Orthorhombic Cu2CdTiS2Se2 from first principles

This crystal was built from Cu2ZnGeS2Se2 (Fmm2) by replacing Ge by Ti, then replacing Zn by Cd.

Method
The geometry is from HSE06 (our DFT code, 420 eV cutoff) under symmetry constraints. Single-point runs followed with LDA+U (VASP; U = 4 eV on Mn d, U = 5.2 eV on Cu d, U = 5 eV on Zn d). Values from r2SCAN (our DFT code) follow a separate relaxation.

Computing times, on virtual CPUs of a shared AMD EPYC server
Method | k-points | One run
HSE06 (our DFT code) | 3×3×3 | 77 s on 1 CPU
r2SCAN (our DFT code) | 5×5×5 | 85 s on 1 CPU
LDA+U (VASP) | 5×5×5 | not given
r2SCAN+rVV10 (our DFT code) | 5×5×5 | 57 s on 1 CPU
MS0 (VASP) | 5×5×5 | not given
r2SCANh (our DFT code) | 3×3×3 | 2.1 min on 1 CPU
One run is the wall time to compute the 8-atom cell from scratch, at fixed geometry with those k-points, plus any analysis of its bands, orbitals and charges, which differs between methods. Semilocal runs correct the energies, forces and stresses of HSE06 (our DFT code) and r2SCANh (our DFT code) for a coarse k-mesh, and a single run's time leaves them out.

The formation energy's elemental references include the S8 molecule. The HSE06 k-mesh is coarse, which can put its gap about 0.05 eV off.

Structure
The crystal is orthorhombic (Fmm2). Its primitive cell in JSON:
{"lattice_angstrom": [[0.0, 4.0054, 5.4824], [4.0016, 0.0, 5.4824], [4.0016, 4.0054, 0.0]], "species": ["S", "S", "Cu", "Cu", "Cd", "Ti", "Se", "Se"], "fractional": [[0.6234, 0.1608, 0.3766], [0.1608, 0.6234, 0.8392], [0.498, 0.498, 0.002], [0.998, 0.998, 0.502], [0.7647, 0.7647, 0.2353], [0.2703, 0.2703, 0.7297], [0.3577, 0.9007, 0.0993], [0.9007, 0.3577, 0.6424]]}

Stability
At 0 K, HSE06 finds no imaginary vibration at the zone centre.

Properties
Band gap (eV): HSE06 gives 1.51, r2SCAN gives 0.76, LDA+U gives 0.66
Formation energy (eV/atom): HSE06 gives −0.790, r2SCAN gives −0.790
Volume per atom (Å³): HSE06 gives 21.97, r2SCAN gives 21.61
Harmonic-mean electron mass (m_e): r2SCAN gives 0.860, LDA+U gives 0.818
Harmonic-mean hole mass (m_e): LDA+U gives 0.77

In HSE06 the gap is indirect.